HfAl2 (P6/mmm)

This crystal was built from HfB2 (P6/mmm) by replacing B by Al.

Method
The DFT code relaxed the cell in PBEsol, with the DFT code's soft PAW datasets, plane waves to 420 eV, Gaussian smearing of 0.1 eV. A copy was also relaxed with the machine-learned potential PET-MAD-S 1.6 and r2SCAN.

Computing times, on virtual CPUs of a shared Intel Xeon (Granite Rapids) server
Method | k-points | Work | Runs | Total CPU time
PBEsol | 11×11×8 or 13×13×10 | 5 cells of 3 atoms, relaxed, some with phonons and elastic constants | 94 | 26 min
r2SCAN | 11×11×8 or 13×13×10 | 2 cells of 3 atoms, relaxed, with elastic constants | 20 | 46 min
PET-MAD-S 1.6 | n/a | 5 cells of 3 atoms, relaxed, some with phonons and elastic constants | 84 | 0.9 min
This crystal was computed as one of a series. A total includes any relaxation, mostly from another method's geometry, and further runs for band edges, spin states, other properties or references, whose cells and meshes can differ.

The cell's proportions changed by 59% as it relaxed. A machine-learned potential finds that this structure, once disturbed, distorts and gains at least 46 meV per atom.

Structure
The crystal is hexagonal (P6/mmm). Its primitive cell in extended XYZ format, in Å:
3
Lattice="4.4155 0 0 -2.2077 3.8239 0 0 0 3.0686" pbc="T T T"
Al 0 2.549 1.534
Al 2.208 1.275 1.534
Hf 0 0 0

Properties
Formation energy (eV/atom): PBEsol gives −0.344, PET-MAD-S 1.6 gives −0.443
Volume per atom (Å³): PBEsol gives 17.27, PET-MAD-S 1.6 gives 17.44, r2SCAN gives 17.45
Bulk modulus (GPa): PBEsol gives 117, PET-MAD-S 1.6 gives 118, r2SCAN gives 119
Shear modulus (GPa): PBEsol gives 66, PET-MAD-S 1.6 gives 71, r2SCAN gives 71
Debye temperature from elasticity (K): PBEsol gives 380, PET-MAD-S 1.6 gives 394, r2SCAN gives 396

It has no band gap in PBEsol, and the states at the Fermi level are mainly Hf d.

Experiment
A sample of this composition has been made, with a cell that fits P63/mmc (quoted by Gießelmann, 2025).

Stability
At 0 K, PBEsol finds no imaginary vibration at the zone centre, though PET-MAD-S 1.6 finds it unstable, with imaginary vibration in a supercell of 48 atoms (down to 65i cm⁻¹).